Computed properties of MoW3Rh8 (Cm)

MoW3Rh8 was derived from MoRh2 (Cmcm) by replacing 75% of the Mo by W in an ordered pattern.

How was it computed?
We optimised the atoms and lattice with plane-wave r2SCAN, keeping the symmetry. We then ran the hybrid HSE06 on the result. For comparison we relaxed it with PBEsol.

Computing times, on virtual CPUs of a shared AMD EPYC server
Method | k-points | One run
r2SCAN | 7×7×4 | 3.9 min on 1 CPU
PBEsol | 7×7×4 | 3.3 min on 1 CPU
HSE06 | 7×7×4 | 6.8 min on 8 CPUs
One run is the wall time to compute the 12-atom cell from scratch, at fixed geometry with those k-points, plus any analysis of its bands, orbitals and charges, which differs between methods.

HSE06 tends to make a metal's bands too wide and its moments too large, so a GGA is often nearer to measurement. The density of states is a broadened average over interpolated bands, and can be 20% or more from the value at the Fermi level itself.

Where are the atoms?
The crystal is monoclinic (Cm). Its primitive cell in extended XYZ format, in Å:
12
Lattice="-2.7528 0.0005 4.373 -2.7528 0.0005 -4.373 -1.3751 -7.0966 0" pbc="T T T"
W -4.128 -5.511 3.28
W -2.753 -1.588 1.093
W -2.753 -1.588 -3.28
Mo -4.128 -5.504 -1.093
Rh -1.375 -0.79 -1.093
Rh -4.131 -0.79 -1.093
Rh -2.751 -6.307 1.093
Rh -5.504 -6.307 1.093
Rh -2.751 -3.187 3.28
Rh -2.752 -3.185 -1.093
Rh -4.129 -3.908 1.095
Rh -4.129 -3.908 -3.281

What is known of its stability?
At 0 K, PBEsol finds no imaginary vibration at the zone centre, though the machine-learned potential SevenNet-0 finds it unstable, with imaginary vibration at the zone centre (down to 36i cm⁻¹).

What does the calculation predict?
Property | r2SCAN | HSE06 | PBEsol
Formation energy (eV/atom) | −0.250 | n/a | −0.272
Volume per atom (Å³) | 14.24 | n/a | 14.05
Bulk modulus (GPa) | n/a | n/a | 315
Density of states within 0.4 eV of E_F (states/eV per atom) | 0.70 | 0.52 | 0.73
Shear modulus (GPa) | n/a | n/a | 161

It has no band gap in r2SCAN, and the states at the Fermi level are mainly Rh d and W d. It has none in HSE06 either.